Trigonal CaBiSbTiO6 from first principles

This crystal was modelled from CaBi2TiO6 (R3) by replacing 50% of the Bi by Sb in an ordered pattern.

Method
Structure relaxed by r2SCAN in our DFT code. Also run on that structure: the hybrid HSE06 (VASP). Relaxed separately: PBEsol (our DFT code).

Computing times, on virtual CPUs of a shared AMD EPYC server
Method | k-points | One run
r2SCAN (our DFT code) | 6×6×6 | 73 s on 1 CPU
PBEsol (our DFT code) | 6×6×6 | 37 s on 1 CPU
MS1 (VASP) | 6×6×6 | not given
r2SCAN+D3(BJ)-ATM (our DFT code) | 6×6×6 | 44 s on 1 CPU
HSE06 (VASP) | 3×3×3 | not given
DD-r2SCANH+SOC (our DFT code) | 3×3×3 | 3.9 min on 2 CPUs
RPA@r2SCAN (VASP) | n/a | not given
One run is the wall time to compute the 10-atom cell from scratch, at fixed geometry with those k-points, plus any analysis of its bands, orbitals and charges, which differs between methods. One run of DD-r2SCANH+SOC (our DFT code) leaves out the run for its permittivity. The RPA's time for a cell covers about twenty starts of its program, on the primitive cell and several k-meshes, which count as one run.

A machine-learned potential finds that this structure, once disturbed, distorts and gains at least 29 meV per atom. Spin-orbit coupling is left out of the properties listed below, though the crystal holds Bi and Sb. A static permittivity above about 25 can be sensitive to the pseudopotential for Ti. Programs then differ by 10 to 40%, and two that agree can share an error.

Structure
{"space_group": "R3 (No. 146, hexagonal axes)", "abc_angstrom": [5.805, 5.805, 14.883], "angles": [90, 90, 120], "sites": [["O", "9b", 0.0524, 0.6082, 0.2696], ["O", "9b", 0.1118, 0.3231, 0.1189], ["Ca", "3a", 0, 0, 0.997], ["Ti", "3a", 0, 0, 0.5086], ["Sb", "3a", 0, 0, 0.2058], ["Bi", "3a", 0, 0, 0.707]]}

Properties
Property | Method and value
Band gap (eV) | r2SCAN gives 2.86, HSE06 gives 3.79, PBEsol gives 2.19
Formation energy (eV/atom) | r2SCAN gives −2.266, PBEsol gives −2.170
Volume per atom (Å³) | r2SCAN gives 14.48, PBEsol gives 13.77
Mean static permittivity | r2SCAN gives 20.7, PBEsol gives 44.2

In r2SCAN the gap is indirect; the valence edge is mainly O p and Sb s; the conduction edge is mainly Ti d.

Stability
At 0 K, r2SCAN finds no imaginary vibration at the zone centre, though PBEsol finds it unstable against strain. The RPA's numerical error is about 5 meV per atom in a crystal with a clear gap and 15 in one without, or at times three times that, so it doesn't resolve smaller differences. In RPA@r2SCAN (VASP), at the r2SCAN geometry, this crystal's formation energy from the elements is −2.241 eV/atom.